Relaxed structures: WMo3Te8

In WMo3Te8, one Te atom in 16 (site 1 of 8) was replaced by Se or Sb. All runs used one cell of 24 atoms, in which the atoms and the lattice relaxed.

WMo3Te8 (Pm), relaxed in rev-vdW-DF2 (VASP):
{"group": "Pm", "cell": {"a": 6.317, "b": 3.496, "c": 14.022, "beta": 92.42}, "sites": [["Mo", "1a", 0.8206, 0, 0.9924], ["Mo", "1b", 0.1808, 0.5, 0.0079], ["Mo", "1b", 0.6769, 0.5, 0.4923], ["Te", "1a", 0.0907, 0, 0.1484], ["Te", "1a", 0.4177, 0, 0.8966], ["Te", "1a", 0.5637, 0, 0.3508], ["Te", "1a", 0.937, 0, 0.6037], ["Te", "1b", 0.0626, 0.5, 0.3961], ["Te", "1b", 0.4337, 0.5, 0.649], ["Te", "1b", 0.5837, 0.5, 0.1036], ["Te", "1b", 0.9106, 0.5, 0.8518], ["W", "1a", 0.322, 0, 0.5072]]}

Se substituting for Te (site 1 of 8) in WMo3Te8 (Pm), 1 in 16, relaxed in r2SCAN+D3(BJ) (VASP):
24
Lattice="0 -6.9393 0 6.3001 -3.4697 0.0027 -0.9374 3.4697 14.0893" pbc="T T T"
Mo 1.197 -6.937 0.116
Mo 1.197 -3.472 0.116
Te 3.666 -6.932 1.484
Te 3.666 -3.477 1.484
Te 0.559 -5.204 2.073
Te 0.54 -1.735 2.064
Te 3.146 -1.735 4.956
Se 3.135 -5.204 5.172
Te -0.082 -3.458 5.541
Te -0.082 -0.012 5.541
W 3.741 -6.914 6.913
W 3.741 -3.495 6.913
Mo 1.49 -5.204 7.115
Mo 1.497 -1.735 7.118
Te 5.322 -5.204 8.482
Te 5.308 -1.735 8.459
Te 2.122 -3.472 9.082
Te 2.122 0.003 9.082
Te 4.933 -6.936 12.048
Te 4.933 -3.473 12.048
Te 1.819 -5.204 12.65
Te 1.814 -1.735 12.641
Mo 4.284 -5.204 14.01
Mo 4.286 -1.735 13.997

Se substituting for Te (site 1 of 8) in WMo3Te8 (Pm), 1 in 16, relaxed in rev-vdW-DF2 (VASP):
24
Lattice="0 -6.9458 0 6.3129 -3.4729 0.0109 -0.9209 3.4729 13.9996" pbc="T T T"
Mo 1.186 -6.943 0.121
Mo 1.186 -3.476 0.121
Te 3.662 -6.938 1.49
Te 3.662 -3.481 1.49
Te 0.541 -5.209 2.096
Te 0.519 -1.736 2.086
Te 3.166 -1.736 4.892
Se 3.153 -5.209 5.106
Te -0.06 -3.46 5.494
Te -0.06 -0.012 5.494
W 3.763 -6.919 6.871
W 3.763 -3.5 6.871
Mo 1.513 -5.209 7.073
Mo 1.524 -1.736 7.079
Te 5.352 -5.209 8.45
Te 5.337 -1.736 8.426
Te 2.145 -3.477 9.064
Te 2.145 0.004 9.064
Te 4.964 -6.942 11.943
Te 4.964 -3.476 11.943
Te 1.834 -5.209 12.563
Te 1.829 -1.736 12.553
Mo 4.307 -5.209 13.924
Mo 4.309 -1.736 13.909

Sb substituting for Te (site 1 of 8) in WMo3Te8 (Pm), 1 in 16, relaxed in r2SCAN+D3(BJ) (VASP):
24
Lattice="0 -7.0055 0 6.3391 -3.5027 0.049 -0.8459 3.5027 13.6339" pbc="T T T"
Mo 1.151 -7.003 0.158
Mo 1.151 -3.505 0.158
Te 3.639 -7.001 1.476
Te 3.639 -3.507 1.476
Te 0.473 -5.254 2.097
Te 0.471 -1.751 2.094
Sb 3.268 -5.254 4.693
Te 3.269 -1.751 4.756
Te 0.029 -3.504 5.384
Te 0.029 0.001 5.384
W 3.87 -6.994 6.713
W 3.87 -3.514 6.713
Mo 1.605 -5.254 6.897
Mo 1.603 -1.751 6.896
Te 5.421 -5.254 8.245
Te 5.417 -1.751 8.239
Te 2.213 -3.503 8.861
Te 2.213 0 8.861
Te 5.044 -7.007 11.665
Te 5.044 -3.501 11.665
Te 1.882 -5.254 12.279
Te 1.88 -1.751 12.276
Mo 4.372 -5.254 13.602
Mo 4.368 -1.751 13.608

Sb substituting for Te (site 1 of 8) in WMo3Te8 (Pm), 1 in 16, relaxed in rev-vdW-DF2 (VASP):
24
Lattice="0 -7.0038 0 6.346 -3.5019 0.0469 -0.8513 3.5019 13.6188" pbc="T T T"
Mo 1.155 -7.005 0.155
Mo 1.155 -3.501 0.155
Te 3.648 -7.002 1.478
Te 3.648 -3.504 1.478
Te 0.474 -5.253 2.112
Te 0.468 -1.751 2.112
Sb 3.26 -5.253 4.661
Te 3.261 -1.751 4.728
Te 0.023 -3.503 5.37
Te 0.023 0.002 5.37
W 3.862 -6.99 6.706
W 3.862 -3.515 6.706
Mo 1.604 -5.253 6.899
Mo 1.601 -1.751 6.896
Te 5.419 -1.751 8.245
Te 5.423 -5.253 8.252
Te 2.21 -3.502 8.884
Te 2.21 0 8.884
Te 5.055 -7.006 11.62
Te 5.055 -3.5 11.62
Te 1.885 -5.253 12.249
Te 1.882 -1.751 12.248
Mo 4.381 -5.253 13.576
Mo 4.374 -1.751 13.583
